Relaxed structures: Ba2Ca2LiZn

In Ba2Ca2LiZn, every Ca atom was replaced by Sr or Eu. Each began in the structure of Ba2Ca2LiZn, and the atoms and the lattice relaxed within its symmetry.

Ba2Ca2LiZn (Amm2), relaxed in r2SCAN (VASP):
{"group": "Amm2", "cell": {"a": 4.606, "b": 4.476, "c": 23.918}, "sites": [["Ba", "2a", 0, 0, 0.8161], ["Ba", "2b", 0.5, 0, 0.1772], ["Ca", "2a", 0, 0, 0.5676], ["Ca", "2b", 0.5, 0, 0.4354], ["Li", "2a", 0, 0, 0.9708], ["Zn", "2b", 0.5, 0, 0.0329]]}

Ba2Sr2LiZn (Amm2), relaxed in PBEsol (VASP):
{"group": "Amm2", "cell": {"a": 4.882, "b": 4.576, "c": 21.996}, "sites": [["Ba", "2a", 0, 0, 0.8034], ["Ba", "2b", 0.5, 0, 0.1873], ["Li", "2a", 0, 0, 0.9705], ["Sr", "2a", 0, 0, 0.5791], ["Sr", "2b", 0.5, 0, 0.4255], ["Zn", "2b", 0.5, 0, 0.0341]]}

Ba2Sr2LiZn (Amm2), held on the lattice of Ba2Ca2LiZn, relaxed in r2SCAN (VASP):
{"group": "Amm2", "cell": {"a": 4.604, "b": 4.474, "c": 23.931}, "sites": [["Ba", "2a", 0, 0, 0.8065], ["Ba", "2b", 0.5, 0, 0.1848], ["Li", "2a", 0, 0, 0.9716], ["Sr", "2a", 0, 0, 0.576], ["Sr", "2b", 0.5, 0, 0.4269], ["Zn", "2b", 0.5, 0, 0.0342]]}

Ba2Sr2LiZn (Amm2), held on the lattice of Ba2Ca2LiZn, relaxed in PBEsol (VASP):
{"group": "Amm2", "cell": {"a": 4.514, "b": 4.392, "c": 22.919}, "sites": [["Ba", "2a", 0, 0, 0.8114], ["Ba", "2b", 0.5, 0, 0.1963], ["Li", "2b", 0.5, 0, 0.0306], ["Sr", "2a", 0, 0, 0.5757], ["Sr", "2b", 0.5, 0, 0.421], ["Zn", "2a", 0, 0, 0.9648]]}
